Relaxed structures: Cd2Hg2SSe3

One point defect at a time was put into Cd2Hg2SSe3: S vacancy; S-on-Se antisite (site 1 of 3); Se vacancy (site 2 of 3). The perfect cell has 32 atoms. Its lattice was held, and the atoms relaxed.

A neutral S vacancy in Cd2Hg2SSe3 (P3m1), 32-atom cell, relaxed in r2SCAN:
31
Lattice="8.6267 0 0 -4.3133 7.4709 0 0 0 14.0624" pbc="T T T"
Cd 0.009 2.514 0.011
Se 4.321 2.465 2.598
Se -2.187 6.277 2.604
Se 2.104 6.274 2.602
Se 0.018 2.453 2.702
Hg 4.266 4.985 3.404
Hg -0.051 4.986 3.467
Hg 6.45 1.258 3.645
Hg 2.218 1.248 3.667
Se 4.249 4.947 6.147
Se -0.125 5.085 6.199
Se 6.399 1.162 6.339
Se 2.148 1.254 6.366
Cd -0.076 2.562 6.692
Cd 4.319 2.556 7.249
Cd 2.134 6.077 7.207
Cd -2.337 6.198 7.232
S 1.803 6.012 9.698
S 4.362 2.606 9.784
S -2.339 6.072 9.75
Hg 0.177 4.187 10.124
Hg 2.927 0.73 10.36
Hg 6.876 2.413 10.545
Hg 3.952 5.305 10.705
Se 2.153 1.266 13.028
Se 6.533 1.259 13.039
Se 0.009 4.941 13.056
Se 4.34 4.992 13.275
Cd 4.332 2.404 13.946
Cd 2.088 6.226 13.968
Cd -2.05 6.284 13.969

A neutral S vacancy in Cd2Hg2SSe3 (P3m1), 32-atom cell, relaxed in PBEsol:
31
Lattice="8.5518 0 0 -4.2759 7.406 0 0 0 13.949" pbc="T T T"
Se 2.08 6.24 2.535
Se 4.286 2.429 2.623
Se 0.001 2.463 2.61
Se -2.155 6.229 2.607
Hg 4.217 4.951 3.377
Hg -0.025 4.942 3.49
Hg 2.127 1.272 3.652
Hg 6.44 1.255 3.654
Se 4.202 4.937 6.09
Se -0.123 5.068 6.165
Se 6.371 1.214 6.314
Se 1.98 1.341 6.333
Cd 4.212 2.515 7.1
Cd -2.314 6.228 7.12
Cd -0.169 2.664 7.157
Cd 2.108 6.085 7.155
S 4.32 2.511 9.633
S 1.85 5.923 9.636
S -2.24 5.968 9.621
Hg 0.14 4.168 9.941
Hg 6.786 2.327 10.343
Hg 2.848 0.7 10.444
Hg 4.024 5.076 10.496
Se 6.498 1.248 12.849
Se 0.012 4.878 12.829
Se 2.2 1.219 12.996
Se 4.311 4.928 13.118
Cd 2.078 6.153 13.795
Cd 4.368 2.401 13.895
Cd 0.015 2.492 13.901
Cd -2.024 6.152 13.893

A neutral S-on-Se antisite (site 1 of 3) in Cd2Hg2SSe3 (P3m1), 32-atom cell, relaxed in r2SCAN:
{"group": "P3m1", "cell": {"a": 8.627, "c": 14.062}, "sites": [["Cd", "1b", "1/3", "2/3", 0.5065], ["Cd", "1b", "1/3", "2/3", 0.9952], ["Cd", "3d", 0.3254, 0.1627, 0.5042], ["Cd", "3d", 0.333, 0.1665, 0.9982], ["Hg", "1a", 0, 0, 0.2621], ["Hg", "1a", 0, 0, 0.7437], ["Hg", "3d", 0.0003, 0.5002, 0.2531], ["Hg", "3d", 0.5007, 0.0013, 0.7417], ["S", "1a", 0, 0, 0.4455], ["S", "1b", "1/3", "2/3", 0.6884], ["S", "3d", 0.332, 0.166, 0.6865], ["Se", "1a", 0, 0, 0.9342], ["Se", "1b", "1/3", "2/3", 0.185], ["Se", "3d", 0.3302, 0.1651, 0.1882], ["Se", "3d", 0.5003, 0.0007, 0.4435], ["Se", "3d", 0.5006, 0.0013, 0.9333]]}

A neutral S-on-Se antisite (site 1 of 3) in Cd2Hg2SSe3 (P3m1), 32-atom cell, relaxed in PBEsol:
{"group": "P3m1", "cell": {"a": 8.552, "c": 13.949}, "sites": [["Cd", "1c", "2/3", "1/3", 0.5069], ["Cd", "1c", "2/3", "1/3", 0.9952], ["Cd", "3d", 0.1668, 0.3337, 0.9982], ["Cd", "3d", 0.1708, 0.3416, 0.5048], ["Hg", "1b", "1/3", "2/3", 0.2623], ["Hg", "1b", "1/3", "2/3", 0.743], ["Hg", "3d", 0.3321, 0.1661, 0.741], ["Hg", "3d", 0.3336, 0.1668, 0.2533], ["S", "1b", "1/3", "2/3", 0.4453], ["S", "1c", "2/3", "1/3", 0.6887], ["S", "3d", 0.1673, 0.3346, 0.6868], ["Se", "1b", "1/3", "2/3", 0.9339], ["Se", "1c", "2/3", "1/3", 0.1852], ["Se", "3d", 0.1683, 0.3365, 0.1882], ["Se", "3d", 0.3321, 0.166, 0.9329], ["Se", "3d", 0.3325, 0.1663, 0.4435]]}

A neutral Se vacancy (site 2 of 3) in Cd2Hg2SSe3 (P3m1), 32-atom cell, relaxed in r2SCAN:
{"group": "P3", "cell": {"a": 8.627, "c": 14.062}, "sites": [["Cd", "1a", 0, 0, 0.5271], ["Cd", "1a", 0, 0, 0.9348], ["Cd", "3d", 0.4809, 0.4732, 0.0096], ["Cd", "3d", 0.4959, 0.4944, 0.4973], ["Hg", "1c", "2/3", "1/3", 0.235], ["Hg", "1c", "2/3", "1/3", 0.7438], ["Hg", "3d", 0.0479, 0.8351, 0.2573], ["Hg", "3d", 0.174, 0.3517, 0.7422], ["S", "1a", 0, 0, 0.7089], ["S", "3d", 0.4988, 0.4962, 0.6831], ["Se", "1c", "2/3", "1/3", 0.4352], ["Se", "1c", "2/3", "1/3", 0.9355], ["Se", "3d", 0.013, 0.5359, 0.1967], ["Se", "3d", 0.1565, 0.3464, 0.9361], ["Se", "3d", 0.1567, 0.3208, 0.4444]]}

A neutral Se vacancy (site 2 of 3) in Cd2Hg2SSe3 (P3m1), 32-atom cell, relaxed in PBEsol:
{"group": "P3", "cell": {"a": 8.552, "c": 13.949}, "sites": [["Cd", "1a", 0, 0, 0.5261], ["Cd", "1a", 0, 0, 0.9387], ["Cd", "3d", 0.4821, 0.4735, 0.0098], ["Cd", "3d", 0.4954, 0.493, 0.4981], ["Hg", "1c", "2/3", "1/3", 0.2343], ["Hg", "1c", "2/3", "1/3", 0.7422], ["Hg", "3d", 0.0525, 0.8373, 0.2576], ["Hg", "3d", 0.1727, 0.3492, 0.7422], ["S", "1a", 0, 0, 0.7075], ["S", "3d", 0.4985, 0.4965, 0.6831], ["Se", "1c", "2/3", "1/3", 0.434], ["Se", "1c", "2/3", "1/3", 0.9345], ["Se", "3d", 0.0143, 0.5346, 0.197], ["Se", "3d", 0.1562, 0.3214, 0.4439], ["Se", "3d", 0.1575, 0.3472, 0.9357]]}
